Relaxed structures: Sr2CuO2ClBr

In Sr2CuO2ClBr, one Sr atom in 10 (site 1 of 2) was replaced by K or La. All runs used one cell of 35 atoms, in which the atoms and the lattice relaxed.

Sr2CuO2ClBr (I4mm), relaxed in r2SCAN:
{"group": "I4mm", "cell": {"a": 3.96, "c": 16.885}, "sites": [["Br", "2a", 0, 0, 0.414], ["Cl", "2a", 0, 0, 0.7694], ["Cu", "2a", 0, 0, 0.5999], ["O", "4b", 0, 0.5, 0.0995], ["Sr", "2a", 0, 0, 0.0014], ["Sr", "2a", 0, 0, 0.2011]]}

Sr2CuO2ClBr (I4mm), relaxed in PBEsol:
{"group": "I4mm", "cell": {"a": 3.93, "c": 16.551}, "sites": [["Br", "2a", 0, 0, 0.4128], ["Cl", "2a", 0, 0, 0.7711], ["Cu", "2a", 0, 0, 0.5998], ["O", "4b", 0, 0.5, 0.0994], ["Sr", "2a", 0, 0, 0.0001], ["Sr", "2a", 0, 0, 0.2023]]}

Sr2CuO2ClBr (I4mm), relaxed in r2SCAN+SOC:
{"group": "I4mm", "cell": {"a": 3.959, "c": 16.897}, "sites": [["Br", "2a", 0, 0, 0.4141], ["Cl", "2a", 0, 0, 0.7693], ["Cu", "2a", 0, 0, 0.5999], ["O", "4b", 0, 0.5, 0.0995], ["Sr", "2a", 0, 0, 0.0015], ["Sr", "2a", 0, 0, 0.2011]]}

Sr2CuO2ClBr (I4mm), relaxed in HSE06:
{"group": "I4mm", "cell": {"a": 3.954, "c": 17.493}, "sites": [["Br", "2a", 0, 0, 0.4195], ["Cl", "2a", 0, 0, 0.7649], ["Cu", "2a", 0, 0, 0.5997], ["O", "4b", 0, 0.5, 0.0995], ["Sr", "2a", 0, 0, 0.0048], ["Sr", "2a", 0, 0, 0.197]]}

K substituting for Sr (site 1 of 2) in Sr2CuO2ClBr (I4mm), 1 in 10, relaxed in r2SCAN:
{"group": "I4", "cell": {"a": 8.821, "c": 16.985}, "sites": [["Br", "2a", 0, 0, 0.5826], ["Br", "8c", 0.1036, 0.6907, 0.0861], ["Cl", "2a", 0, 0, 0.2314], ["Cl", "8c", 0.1008, 0.7008, 0.7321], ["Cu", "2a", 0, 0, 0.4006], ["Cu", "8c", 0.0993, 0.7019, 0.9002], ["K", "2a", 0, 0, 0.0125], ["O", "4b", 0, 0.5, 0.4005], ["O", "8c", 0.0985, 0.201, 0.4002], ["O", "8c", 0.1036, 0.2062, 0.896], ["Sr", "2a", 0, 0, 0.805], ["Sr", "8c", 0.0992, 0.6996, 0.297], ["Sr", "8c", 0.1042, 0.6986, 0.4991]]}

K substituting for Sr (site 1 of 2) in Sr2CuO2ClBr (I4mm), 1 in 10, relaxed in PBEsol:
{"group": "I4", "cell": {"a": 8.762, "c": 16.645}, "sites": [["Br", "2a", 0, 0, 0.5842], ["Br", "8c", 0.1034, 0.6912, 0.0872], ["Cl", "2a", 0, 0, 0.2303], ["Cl", "8c", 0.1009, 0.7009, 0.7307], ["Cu", "2a", 0, 0, 0.4009], ["Cu", "8c", 0.0992, 0.7022, 0.9006], ["K", "2a", 0, 0, 0.0137], ["O", "4b", 0, 0.5, 0.4005], ["O", "8c", 0.0984, 0.2012, 0.4003], ["O", "8c", 0.1039, 0.2069, 0.8956], ["Sr", "2a", 0, 0, 0.8036], ["Sr", "8c", 0.0989, 0.6997, 0.2959], ["Sr", "8c", 0.1037, 0.6988, 0.5003]]}

K substituting for Sr (site 1 of 2) in Sr2CuO2ClBr (I4mm), 1 in 10, relaxed in r2SCAN+SOC:
{"group": "I4", "cell": {"a": 8.821, "c": 16.979}, "sites": [["Br", "2a", 0, 0, 0.5827], ["Br", "8c", 0.1036, 0.6908, 0.0861], ["Cl", "2a", 0, 0, 0.2313], ["Cl", "8c", 0.1009, 0.7008, 0.7321], ["Cu", "2a", 0, 0, 0.4007], ["Cu", "8c", 0.0993, 0.7019, 0.9002], ["K", "2a", 0, 0, 0.0124], ["O", "4b", 0, 0.5, 0.4004], ["O", "8c", 0.0986, 0.2011, 0.4002], ["O", "8c", 0.1036, 0.2061, 0.896], ["Sr", "2a", 0, 0, 0.8049], ["Sr", "8c", 0.0991, 0.6996, 0.297], ["Sr", "8c", 0.1042, 0.6986, 0.4991]]}

K substituting for Sr (site 1 of 2) in Sr2CuO2ClBr (I4mm), 1 in 10, relaxed in HSE06:
{"group": "I4", "cell": {"a": 8.804, "c": 17.618}, "sites": [["Br", "2a", 0, 0, 0.576], ["Br", "8c", 0.1049, 0.6884, 0.0809], ["Cl", "2a", 0, 0, 0.2357], ["Cl", "8c", 0.1007, 0.7003, 0.7364], ["Cu", "2a", 0, 0, 0.4008], ["Cu", "8c", 0.0995, 0.7015, 0.9], ["K", "2a", 0, 0, 0.0114], ["O", "4b", 0, 0.5, 0.4003], ["O", "8c", 0.0993, 0.2016, 0.4], ["O", "8c", 0.1037, 0.2058, 0.8962], ["Sr", "2a", 0, 0, 0.8096], ["Sr", "8c", 0.0995, 0.6996, 0.3012], ["Sr", "8c", 0.1046, 0.6985, 0.4957]]}

La substituting for Sr (site 1 of 2) in Sr2CuO2ClBr (I4mm), 1 in 10, relaxed in r2SCAN:
{"group": "I4", "cell": {"a": 8.911, "c": 16.795}, "sites": [["Br", "2a", 0, 0, 0.588], ["Br", "8c", 0.0991, 0.7032, 0.0864], ["Cl", "2a", 0, 0, 0.2298], ["Cl", "8c", 0.0995, 0.7, 0.7301], ["Cu", "2a", 0, 0, 0.4001], ["Cu", "8c", 0.101, 0.6984, 0.9004], ["La", "2a", 0, 0, 0.9891], ["O", "4b", 0, 0.5, 0.4007], ["O", "8c", 0.0973, 0.1949, 0.9031], ["O", "8c", 0.1016, 0.1986, 0.4009], ["Sr", "2a", 0, 0, 0.7898], ["Sr", "8c", 0.0969, 0.7007, 0.4984], ["Sr", "8c", 0.0985, 0.701, 0.3001]]}

La substituting for Sr (site 1 of 2) in Sr2CuO2ClBr (I4mm), 1 in 10, relaxed in PBEsol:
{"group": "I4", "cell": {"a": 8.842, "c": 16.447}, "sites": [["Br", "2a", 0, 0, 0.5889], ["Br", "8c", 0.099, 0.7036, 0.0878], ["Cl", "2a", 0, 0, 0.2276], ["Cl", "8c", 0.0994, 0.7002, 0.7282], ["Cu", "2a", 0, 0, 0.4002], ["Cu", "8c", 0.1009, 0.6987, 0.9006], ["La", "2a", 0, 0, 0.9913], ["O", "4b", 0, 0.5, 0.4008], ["O", "8c", 0.0971, 0.1946, 0.9032], ["O", "8c", 0.1019, 0.1986, 0.4008], ["Sr", "2a", 0, 0, 0.7893], ["Sr", "8c", 0.0969, 0.7007, 0.4998], ["Sr", "8c", 0.0985, 0.701, 0.2988]]}

La substituting for Sr (site 1 of 2) in Sr2CuO2ClBr (I4mm), 1 in 10, relaxed in r2SCAN+SOC:
{"group": "I4", "cell": {"a": 8.912, "c": 16.797}, "sites": [["Br", "2a", 0, 0, 0.5879], ["Br", "8c", 0.0991, 0.7033, 0.0864], ["Cl", "2a", 0, 0, 0.2298], ["Cl", "8c", 0.0995, 0.7001, 0.7302], ["Cu", "2a", 0, 0, 0.4001], ["Cu", "8c", 0.101, 0.6984, 0.9004], ["La", "2a", 0, 0, 0.9892], ["O", "4b", 0, 0.5, 0.4006], ["O", "8c", 0.0973, 0.1949, 0.9032], ["O", "8c", 0.1017, 0.1986, 0.4008], ["Sr", "2a", 0, 0, 0.79], ["Sr", "8c", 0.0969, 0.7007, 0.4983], ["Sr", "8c", 0.0985, 0.701, 0.3001]]}

La substituting for Sr (site 1 of 2) in Sr2CuO2ClBr (I4mm), 1 in 10, relaxed in HSE06:
{"group": "I4", "cell": {"a": 8.908, "c": 17.251}, "sites": [["Br", "2a", 0, 0, 0.585], ["Br", "8c", 0.0987, 0.7043, 0.0819], ["Cl", "2a", 0, 0, 0.2335], ["Cl", "8c", 0.0997, 0.7001, 0.7337], ["Cu", "2a", 0, 0, 0.4005], ["Cu", "8c", 0.1009, 0.6985, 0.9006], ["La", "2a", 0, 0, 0.9857], ["O", "4b", 0, 0.5, 0.4006], ["O", "8c", 0.0978, 0.1944, 0.9031], ["O", "8c", 0.1011, 0.1975, 0.401], ["Sr", "2a", 0, 0, 0.7918], ["Sr", "8c", 0.0967, 0.7006, 0.4957], ["Sr", "8c", 0.0983, 0.701, 0.3035]]}
